Monoclinic Mo4Mn5CrCo2 from first principles

This crystal was modelled from Mo2Cr3Fe (R-3m) by replacing 83.3% of the Cr by Mn in an ordered pattern, then replacing Fe by Co.

The DFT code relaxed the cell in r2SCAN, with the DFT code's soft PAW datasets, plane waves to 500 eV, Gaussian smearing of 0.1 eV. A copy was also relaxed with PBEsol and the machine-learned potential SevenNet-l3i5.

Computing times, on virtual CPUs of a shared AMD EPYC server
Method | k-points | One run
r2SCAN | 7×7×4 | 2.2 min on 1 CPU
PBEsol | 7×7×4 | 72 s on 1 CPU
r2SCAN (second run) | 7×7×4 | 92 s on 1 CPU
SevenNet-l3i5 | n/a | under 1 s on 1 CPU
One run is the wall time to compute the 12-atom cell from scratch, at fixed geometry with those k-points, plus any analysis of its bands, orbitals and charges, which differs between methods.

The properties listed below are for a state with no moment on Co, Cr or Mn. The formation energy's elemental references include antiferromagnetic fcc Mn. The density of states is a broadened average over interpolated bands, and can be 20% or more from the value at the Fermi level itself. A review of the runs doubts the formation energy from r2SCAN and r2SCAN (second run), as a missing or small moment may come from starting with too little spin, or none.

The crystal is monoclinic, C2/m (No. 12), with a = 7.973 Å, b = 4.620 Å, c = 8.335 Å, β = 108.9°. Its sites are Mn 4e (1/4, 1/4, 0), 4f (1/4, 1/4, 1/2), 2a (0, 0, 0); Cr 2d (0, 1/2, 1/2); Co 4i (0.249, 0, 0.249); Mo 4i (0.061, 0, 0.687), 4i (0.563, 0, 0.184).

Property | r2SCAN | PBEsol | SevenNet-l3i5
Formation energy (eV/atom) | 0.207 | −0.088 | −0.001
Volume per atom (Å³) | 12.10 | 11.95 | 12.48
Bulk modulus (GPa) | 298 | 302 | 177
Density of states within 0.4 eV of E_F (states/eV per atom) | 1.06 | 1.14 | n/a
Shear modulus (GPa) | 138 | 145 | 74
Debye temperature from elasticity (K) | 553 | 564 | 408
Highest phonon at Γ (cm⁻¹) | n/a | 349 | 322

It has no band gap in r2SCAN, and the states at the Fermi level are mainly Mn d, Mo d and Co d.

At 0 K, PBEsol finds no imaginary vibration at the zone centre, though SevenNet-l3i5 finds a vibration that is very soft or unstable. In r2SCAN it is unstable against its elements.